Relaxed structures: PbS

One point defect at a time was put into PbS: S vacancy; S-on-Pb antisite; S interstitial. The perfect cell has 32 atoms. Its lattice was held, and the atoms relaxed.

A neutral S interstitial in PbS (Fm-3m), 32-atom cell, relaxed in PBE:
{"group": "R3m", "cell": {"a": 16.995, "c": 10.407}, "sites": [["Pb", "3a", 0, 0, 0.7423], ["Pb", "9b", 0.0911, 0.1821, 0.4111], ["Pb", "9b", 0.1667, 0.3334, 0.0757], ["Pb", "9b", 0.1819, 0.0909, 0.0734], ["Pb", "18c", 0, 0.2465, 0.7424], ["S", "3a", 0, 0, 0.1449], ["S", "3a", 0, 0, 0.3414], ["S", "9b", 0.0001, 0.5, 0.2426], ["S", "9b", 0.0846, 0.1692, 0.9038], ["S", "9b", 0.1694, 0.0847, 0.581], ["S", "18c", 0.0836, 0.4169, 0.9091]]}
